Crystal record: MoRu7 (P-6m2)

The starting structure is that of Ru (P6_3/mmc), with 1/8 of the Ru replaced by Mo in one ordered arrangement.

The DFT code relaxed the cell in r2SCAN, with the DFT code's soft PAW datasets, plane waves to 500 eV, Gaussian smearing of 0.1 eV. A copy was also relaxed with the hybrid HSE06.

Computing times, on virtual CPUs of a shared AMD EPYC server
Method | k-points | One run
r2SCAN | 15×15×2 | 81 s on 1 CPU
r2SCAN+D3(BJ) | 15×15×2 | 36 s on 1 CPU
HSE06 | 12×12×2 | 42 s on 6 CPUs
One run is the wall time to compute the 8-atom cell from scratch, at fixed geometry with those k-points, plus any analysis of its bands, orbitals and charges, which differs between methods.

The resistivity is only the part that phonons cause in a perfect, ordered crystal, by the Boltzmann equation with harmonic phonons and no thermal expansion. In tests, half of 74 compounds measured 1.1 to 2 times r2SCAN's value, or 1.2 to 2.1 times PBEsol's, in part from their defects. A quarter measured more, carbides often several times as much, and a few about a third less than was computed. The mean over directions is the inverse of the mean conductivity, and is near a polycrystal's value. HSE06 tends to make a metal's bands too wide and its moments too large, so a GGA is often nearer to measurement.

Formation energy (eV/atom): r2SCAN gives 0.024, HSE06 gives 0.032
Volume per atom (Å³): r2SCAN gives 13.75, HSE06 gives 13.47
Resistivity from phonons at 300 K (mean over directions), in μΩ cm: r2SCAN gives 12.5

It has no band gap in r2SCAN, and the states at the Fermi level are mainly Ru d. It has none in HSE06 either.

At 0 K, r2SCAN finds no imaginary vibration in a supercell of 400 atoms, though the machine-learned potential SevenNet-0 finds it unstable, with imaginary vibration in a supercell of 32 atoms (down to 123i cm⁻¹). In r2SCAN it is unstable against its elements.

The crystal is hexagonal (P-6m2). Its primitive cell in JSON:
{"lattice_angstrom": [[2.7152, 0.0, 0.0], [-1.3576, 2.3514, 0.0], [0.0, 0.0, 17.2318]], "species": ["Mo", "Ru", "Ru", "Ru", "Ru", "Ru", "Ru", "Ru"], "fractional": [[0.6667, 0.3333, 0.0], [0.3333, 0.6667, 0.6239], [0.6667, 0.3333, 0.7465], [0.3333, 0.6667, 0.8705], [0.3333, 0.6667, 0.1295], [0.6667, 0.3333, 0.2535], [0.3333, 0.6667, 0.3761], [0.6667, 0.3333, 0.5]]}